Relaxed structures: PdAu

In PdAu, one Pd atom in 16 was replaced by Li, Co or In. All runs used one cell of 32 atoms, in which the atoms and the lattice relaxed.

PdAu (P4/mmm), relaxed in PBEsol (Quantum ESPRESSO):
{"group": "P4/mmm", "cell": {"a": 2.816, "c": 3.963}, "sites": [["Au", "1a", 0, 0, 0], ["Pd", "1d", 0.5, 0.5, 0.5]]}

Li substituting for Pd in PdAu (P4/mmm), 1 in 16, relaxed in PBEsol (Quantum ESPRESSO):
{"group": "I4/mmm", "cell": {"a": 7.981, "c": 15.73}, "sites": [["Au", "16n", 0, 0.2481, 0.376], ["Au", "16n", 0, 0.2504, 0.1247], ["Li", "2b", 0, 0, 0.5], ["Pd", "2a", 0, 0, 0], ["Pd", "4c", 0, 0.5, 0], ["Pd", "4d", 0, 0.5, 0.25], ["Pd", "4e", 0, 0, 0.2505], ["Pd", "8f", 0.25, 0.25, 0.25], ["Pd", "8h", 0.2482, 0.2482, 0.5]]}

In substituting for Pd in PdAu (P4/mmm), 1 in 16, relaxed in PBEsol (Quantum ESPRESSO):
{"group": "I4/mmm", "cell": {"a": 7.993, "c": 15.871}, "sites": [["Au", "16n", 0, 0.249, 0.1245], ["Au", "16n", 0, 0.2527, 0.3732], ["In", "2b", 0, 0, 0.5], ["Pd", "2a", 0, 0, 0], ["Pd", "4c", 0, 0.5, 0], ["Pd", "4d", 0, 0.5, 0.25], ["Pd", "4e", 0, 0, 0.2498], ["Pd", "8f", 0.25, 0.25, 0.25], ["Pd", "8h", 0.2474, 0.2474, 0.5]]}
